Relaxed structures: Mo3P

Biaxial strain was applied to Mo3P in the (001) plane. Positive strain is tensile. The atoms and the rest of the lattice relaxed, so that the only stress is the imposed one.

Mo3P (I-42m), -1.2% biaxial strain in the (001) plane, relaxed in r2SCAN (VASP):
{"group": "I-42m", "cell": {"a": 9.688, "c": 4.875}, "sites": [["Mo", "8f", 0, 0.3547, 0], ["Mo", "8i", 0.0924, 0.0924, 0.7673], ["Mo", "8i", 0.2013, 0.2013, 0.2688], ["P", "8g", 0, 0.2918, 0.5]]}

Mo3P (I-42m), -1.2% biaxial strain in the (001) plane, relaxed in PBEsol (VASP):
{"group": "I-42m", "cell": {"a": 9.626, "c": 4.854}, "sites": [["Mo", "8f", 0, 0.3547, 0], ["Mo", "8i", 0.0925, 0.0925, 0.7684], ["Mo", "8i", 0.2017, 0.2017, 0.2681], ["P", "8g", 0, 0.2917, 0.5]]}

Mo3P (I-42m), -2.4% biaxial strain in the (001) plane, relaxed in r2SCAN (VASP):
{"group": "I-42m", "cell": {"a": 9.57, "c": 4.934}, "sites": [["Mo", "8f", 0, 0.3545, 0], ["Mo", "8i", 0.0925, 0.0925, 0.7686], ["Mo", "8i", 0.2017, 0.2017, 0.2697], ["P", "8g", 0, 0.2916, 0.5]]}

Mo3P (I-42m), -2.4% biaxial strain in the (001) plane, relaxed in PBEsol (VASP):
{"group": "I-42m", "cell": {"a": 9.509, "c": 4.911}, "sites": [["Mo", "8f", 0, 0.3545, 0], ["Mo", "8i", 0.0926, 0.0926, 0.7695], ["Mo", "8i", 0.2021, 0.2021, 0.2687], ["P", "8g", 0, 0.2915, 0.5]]}

Mo3P (I-42m), -3.6% biaxial strain in the (001) plane, relaxed in r2SCAN (VASP):
{"group": "I-42m", "cell": {"a": 9.452, "c": 5.003}, "sites": [["Mo", "8f", 0, 0.3543, 0], ["Mo", "8i", 0.0927, 0.0927, 0.7702], ["Mo", "8i", 0.2021, 0.2021, 0.27], ["P", "8g", 0, 0.291, 0.5]]}

Mo3P (I-42m), -3.6% biaxial strain in the (001) plane, relaxed in PBEsol (VASP):
{"group": "I-42m", "cell": {"a": 9.392, "c": 4.978}, "sites": [["Mo", "8f", 0, 0.3541, 0], ["Mo", "8i", 0.0927, 0.0927, 0.771], ["Mo", "8i", 0.2024, 0.2024, 0.2688], ["P", "8g", 0, 0.2909, 0.5]]}

Mo3P (I-42m), -3.6% biaxial strain in the (001) plane, other dimensions held, relaxed in r2SCAN (VASP):
{"group": "I-42m", "cell": {"a": 9.452, "c": 4.821}, "sites": [["Mo", "8f", 0, 0.3548, 0], ["Mo", "8i", 0.0925, 0.0925, 0.7674], ["Mo", "8i", 0.2024, 0.2024, 0.2661], ["P", "8g", 0, 0.2917, 0.5]]}

Mo3P (I-42m), -3.6% biaxial strain in the (001) plane, other dimensions held, relaxed in PBEsol (VASP):
{"group": "I-42m", "cell": {"a": 9.392, "c": 4.801}, "sites": [["Mo", "8f", 0, 0.3547, 0], ["Mo", "8i", 0.0925, 0.0925, 0.7683], ["Mo", "8i", 0.2027, 0.2027, 0.2653], ["P", "8g", 0, 0.2916, 0.5]]}
